Relaxed structures: IrCu8

Films of IrCu8 were cut with (100) or (110) faces. Each has the bulk's composition, and bare surfaces. Indices refer to the conventional cell of the ordered crystal (I4/mmm). On the cubic axes of the simpler crystal in which Cu and Ir aren't told apart, (100) is of the type {110} and (110) is of the type {100}. The in-plane lattice was held at the bulk's, and all atoms relaxed.

IrCu8 (I4/mmm), relaxed in vdW-DF2 (SIESTA):
{"group": "I4/mmm", "cell": {"a": 7.944, "c": 3.816}, "sites": [["Cu", "8h", 0.1692, 0.1692, 0.5], ["Cu", "8i", 0, 0.3359, 0], ["Ir", "2a", 0, 0, 0]]}

The (100) surface of IrCu8 (I4/mmm), 7.6 Å film, relaxed in r2SCAN (VASP):
18
Lattice="3.6621 0 0 0 7.6351 0 0 0 19.3831" pbc="T T F"
Cu 0 0 6.641
Cu 0 2.529 6.597
Cu 0 5.106 6.597
Cu 1.831 1.253 7.729
Cu 1.831 6.382 7.729
Ir 1.831 3.818 7.769
Cu 0 0 9.054
Cu 0 2.53 9.094
Cu 0 5.105 9.094
Cu 1.831 1.287 10.289
Cu 1.831 3.818 10.329
Cu 1.831 6.348 10.289
Ir 0 0 11.614
Cu 0 2.564 11.655
Cu 0 5.071 11.655
Cu 1.831 3.818 12.743
Cu 1.831 1.288 12.786
Cu 1.831 6.347 12.786

The (100) surface of IrCu8 (I4/mmm), 7.6 Å film, relaxed in PBEsol (GPAW):
18
Lattice="3.6499 0 0 0 7.6287 0 0 0 19.3831" pbc="T T F"
Cu 0 0 6.643
Cu 0 2.533 6.594
Cu 0 5.095 6.594
Cu 1.825 1.258 7.733
Cu 1.825 6.371 7.733
Ir 1.825 3.814 7.77
Cu 0 0 9.058
Cu 0 2.532 9.094
Cu 0 5.097 9.094
Cu 1.825 1.282 10.289
Cu 1.825 3.814 10.325
Cu 1.825 6.346 10.289
Ir 0 0 11.613
Cu 0 2.557 11.65
Cu 0 5.072 11.65
Cu 1.825 3.814 12.74
Cu 1.825 1.281 12.789
Cu 1.825 6.348 12.789

The (100) surface of IrCu8 (I4/mmm), 7.6 Å film, relaxed in vdW-DF2 (SIESTA):
18
Lattice="3.8171 0 0 0 7.9436 0 0 0 19.3831" pbc="T T F"
Cu 0 0 6.492
Cu 0 2.658 6.473
Cu 0 5.285 6.473
Cu 1.909 1.308 7.63
Cu 1.909 6.635 7.63
Ir 1.909 3.972 7.726
Cu 0 0 9.005
Cu 0 2.634 9.081
Cu 0 5.31 9.081
Cu 1.909 1.338 10.302
Cu 1.909 6.606 10.302
Cu 1.909 3.972 10.379
Ir 0 0 11.657
Cu 0 2.663 11.754
Cu 0 5.28 11.754
Cu 1.909 1.314 12.91
Cu 1.909 3.972 12.891
Cu 1.909 6.63 12.91

The (110) surface of IrCu8 (I4/mmm), 10.8 Å film, relaxed in r2SCAN (VASP):
18
Lattice="3.6621 0 0 -1.8311 5.3988 0 0 0 22.0271" pbc="T T F"
Cu 0 0 6.541
Cu 1.831 1.829 6.558
Cu 0 3.57 6.558
Ir 1.831 0 8.29
Cu 0 1.826 8.321
Cu 1.831 3.572 8.321
Cu 0 0 10.135
Cu 1.831 1.807 10.133
Cu 0 3.592 10.133
Cu 1.831 0 11.892
Cu 0 1.807 11.894
Cu 1.831 3.592 11.894
Ir 0 0 13.737
Cu 1.831 1.826 13.706
Cu 0 3.572 13.706
Cu 1.831 0 15.486
Cu 0 1.829 15.469
Cu 1.831 3.57 15.469

The (110) surface of IrCu8 (I4/mmm), 10.8 Å film, relaxed in PBEsol (GPAW):
18
Lattice="3.6499 0 0 -1.8249 5.3943 0 0 0 22.0271" pbc="T T F"
Cu 0 0 6.539
Cu 1.825 1.824 6.558
Cu 0 3.57 6.558
Ir 1.825 0 8.29
Cu 0 1.821 8.323
Cu 1.825 3.573 8.323
Cu 0 0 10.131
Cu 1.825 1.803 10.131
Cu 0 3.591 10.131
Cu 1.825 0 11.896
Cu 0 1.803 11.896
Cu 1.825 3.591 11.896
Ir 0 0 13.737
Cu 1.825 1.821 13.704
Cu 0 3.573 13.704
Cu 1.825 0 15.488
Cu 0 1.824 15.469
Cu 1.825 3.57 15.469

The (110) surface of IrCu8 (I4/mmm), 10.8 Å film, relaxed in vdW-DF2 (SIESTA):
18
Lattice="3.8171 0 0 -1.9086 5.6169 0 0 0 22.0271" pbc="T T F"
Cu 0 0 6.36
Cu 1.909 1.89 6.371
Cu 0 3.727 6.371
Ir 1.909 0 8.18
Cu 0 1.899 8.216
Cu 1.909 3.718 8.216
Cu 0 0 10.092
Cu 1.909 1.876 10.097
Cu 0 3.741 10.097
Cu 1.909 0 11.935
Cu 0 1.876 11.93
Cu 1.909 3.741 11.93
Ir 0 0 13.847
Cu 1.909 1.899 13.811
Cu 0 3.718 13.811
Cu 1.909 0 15.667
Cu 0 1.89 15.657
Cu 1.909 3.727 15.657
